Relaxed structures: LuF3

The crystal structure of LuF3 was changed from Pm-3m to P-3m1 or R-3c. The composition was held, and the atoms and the lattice relaxed within each structure's symmetry.

LuF3 (Pm-3m), started as Pm-3m, relaxed in r2SCAN+D3(BJ)-ATM:
{"group": "Pm-3m", "cell": {"a": 4.26}, "sites": [["F", "3d", 0, 0, 0.5], ["Lu", "1a", 0, 0, 0]]}
